Relaxed structures: TiWAl6

Biaxial strain was applied to TiWAl6 in the (001) plane. Positive strain is tensile. The atoms and the rest of the lattice relaxed, so that the only stress is the imposed one.

TiWAl6 (P4/mmm), relaxed in PW91 (GPAW):
{"group": "P4/mmm", "cell": {"a": 3.822, "c": 8.468}, "sites": [["Al", "1b", 0, 0, 0.5], ["Al", "1c", 0.5, 0.5, 0], ["Al", "4i", 0, 0.5, 0.2505], ["Ti", "1d", 0.5, 0.5, 0.5], ["W", "1a", 0, 0, 0]]}

TiWAl6 (P4/mmm), -0.8% biaxial strain in the (001) plane, relaxed in PBE (VASP):
{"group": "P4/mmm", "cell": {"a": 3.789, "c": 8.488}, "sites": [["Al", "1b", 0, 0, 0.5], ["Al", "1c", 0.5, 0.5, 0], ["Al", "4i", 0, 0.5, 0.2508], ["Ti", "1d", 0.5, 0.5, 0.5], ["W", "1a", 0, 0, 0]]}

TiWAl6 (P4/mmm), -0.8% biaxial strain in the (001) plane, relaxed in PW91 (GPAW):
{"group": "P4/mmm", "cell": {"a": 3.791, "c": 8.496}, "sites": [["Al", "1b", 0, 0, 0.5], ["Al", "1c", 0.5, 0.5, 0], ["Al", "4i", 0, 0.5, 0.2508], ["Ti", "1d", 0.5, 0.5, 0.5], ["W", "1a", 0, 0, 0]]}

TiWAl6 (P4/mmm), -1.6% biaxial strain in the (001) plane, relaxed in PBE (VASP):
{"group": "P4/mmm", "cell": {"a": 3.759, "c": 8.516}, "sites": [["Al", "1b", 0, 0, 0.5], ["Al", "1c", 0.5, 0.5, 0], ["Al", "4i", 0, 0.5, 0.251], ["Ti", "1d", 0.5, 0.5, 0.5], ["W", "1a", 0, 0, 0]]}

TiWAl6 (P4/mmm), -1.6% biaxial strain in the (001) plane, relaxed in PW91 (GPAW):
{"group": "P4/mmm", "cell": {"a": 3.76, "c": 8.524}, "sites": [["Al", "1b", 0, 0, 0.5], ["Al", "1c", 0.5, 0.5, 0], ["Al", "4i", 0, 0.5, 0.2511], ["Ti", "1d", 0.5, 0.5, 0.5], ["W", "1a", 0, 0, 0]]}

TiWAl6 (P4/mmm), -2.4% biaxial strain in the (001) plane, relaxed in PBE (VASP):
{"group": "P4/mmm", "cell": {"a": 3.728, "c": 8.544}, "sites": [["Al", "1b", 0, 0, 0.5], ["Al", "1c", 0.5, 0.5, 0], ["Al", "4i", 0, 0.5, 0.2513], ["Ti", "1d", 0.5, 0.5, 0.5], ["W", "1a", 0, 0, 0]]}

TiWAl6 (P4/mmm), -2.4% biaxial strain in the (001) plane, relaxed in PW91 (GPAW):
{"group": "P4/mmm", "cell": {"a": 3.73, "c": 8.552}, "sites": [["Al", "1b", 0, 0, 0.5], ["Al", "1c", 0.5, 0.5, 0], ["Al", "4i", 0, 0.5, 0.2513], ["Ti", "1d", 0.5, 0.5, 0.5], ["W", "1a", 0, 0, 0]]}

TiWAl6 (P4/mmm), -2.4% biaxial strain in the (001) plane, relaxed in r2SCAN (GPAW):
{"group": "P4/mmm", "cell": {"a": 3.709, "c": 8.484}, "sites": [["Al", "1b", 0, 0, 0.5], ["Al", "1c", 0.5, 0.5, 0], ["Al", "4i", 0, 0.5, 0.2516], ["Ti", "1d", 0.5, 0.5, 0.5], ["W", "1a", 0, 0, 0]]}

TiWAl6 (P4/mmm), -2.4% biaxial strain in the (001) plane, other dimensions held, relaxed in PBE (VASP):
{"group": "P4/mmm", "cell": {"a": 3.728, "c": 8.461}, "sites": [["Al", "1b", 0, 0, 0.5], ["Al", "1c", 0.5, 0.5, 0], ["Al", "4i", 0, 0.5, 0.2515], ["Ti", "1d", 0.5, 0.5, 0.5], ["W", "1a", 0, 0, 0]]}

TiWAl6 (P4/mmm), -2.4% biaxial strain in the (001) plane, other dimensions held, relaxed in PW91 (GPAW):
{"group": "P4/mmm", "cell": {"a": 3.73, "c": 8.468}, "sites": [["Al", "1b", 0, 0, 0.5], ["Al", "1c", 0.5, 0.5, 0], ["Al", "4i", 0, 0.5, 0.2515], ["Ti", "1d", 0.5, 0.5, 0.5], ["W", "1a", 0, 0, 0]]}
